Relaxed structures: YNaOS

Films of YNaOS with (11-20) faces were cut to different thicknesses. Each has the bulk's composition, and bare surfaces. Indices refer to the conventional cell of the ordered crystal (P3m1). The in-plane lattice was held at the bulk's, and all atoms relaxed.

YNaOS (P3m1), relaxed in PBEsol (GPAW):
{"group": "P3m1", "cell": {"a": 4.262, "c": 6.326}, "sites": [["Na", "1c", "2/3", "1/3", 0.9568], ["O", "1a", 0, 0, 0.8536], ["S", "1c", "2/3", "1/3", 0.4027], ["Y", "1a", 0, 0, 0.5475]]}

The (11-20) surface of YNaOS (P3m1), 4.2 Å film, relaxed in PBEsol (GPAW):
8
Lattice="6.325 0 0 0 7.3821 0 0 0 15.1234" pbc="T T F"
S 3.782 6.191 6.44
Y 2.912 3.761 6.605
O 1.02 3.841 6.822
Na 0.125 5.892 7.038
Na 0.125 2.201 8.085
O 1.02 0.15 8.301
Y 2.912 0.07 8.518
S 3.782 2.5 8.683

The (11-20) surface of YNaOS (P3m1), 6.4 Å film, relaxed in PBEsol (GPAW):
12
Lattice="6.325 0 0 0 7.3821 0 0 0 17.2468" pbc="T T F"
S 3.71 6.186 6.389
Y 2.879 3.764 6.537
O 1.016 3.846 6.858
Na 0.119 5.939 7.005
Na 0.348 2.413 8.623
S 3.844 2.469 8.623
Y 2.92 7.326 8.623
O 0.956 7.378 8.623
Na 0.119 5.939 10.242
O 1.016 3.846 10.389
Y 2.879 3.764 10.71
S 3.71 6.186 10.857

The (11-20) surface of YNaOS (P3m1), 8.5 Å film, relaxed in PBEsol (GPAW):
16
Lattice="6.325 0 0 0 7.3821 0 0 0 19.3702" pbc="T T F"
S 3.698 6.186 6.385
Y 2.836 3.776 6.533
O 0.999 3.864 6.973
Na 0.029 5.892 7.238
S 3.856 2.475 8.576
Y 2.926 7.36 8.59
O 0.979 0.008 8.703
Na 0.355 2.429 8.695
O 0.979 3.699 10.667
Na 0.355 6.12 10.675
Y 2.926 3.669 10.78
S 3.856 6.166 10.794
Na 0.029 2.201 12.132
O 0.999 0.173 12.397
Y 2.836 0.085 12.837
S 3.698 2.495 12.985
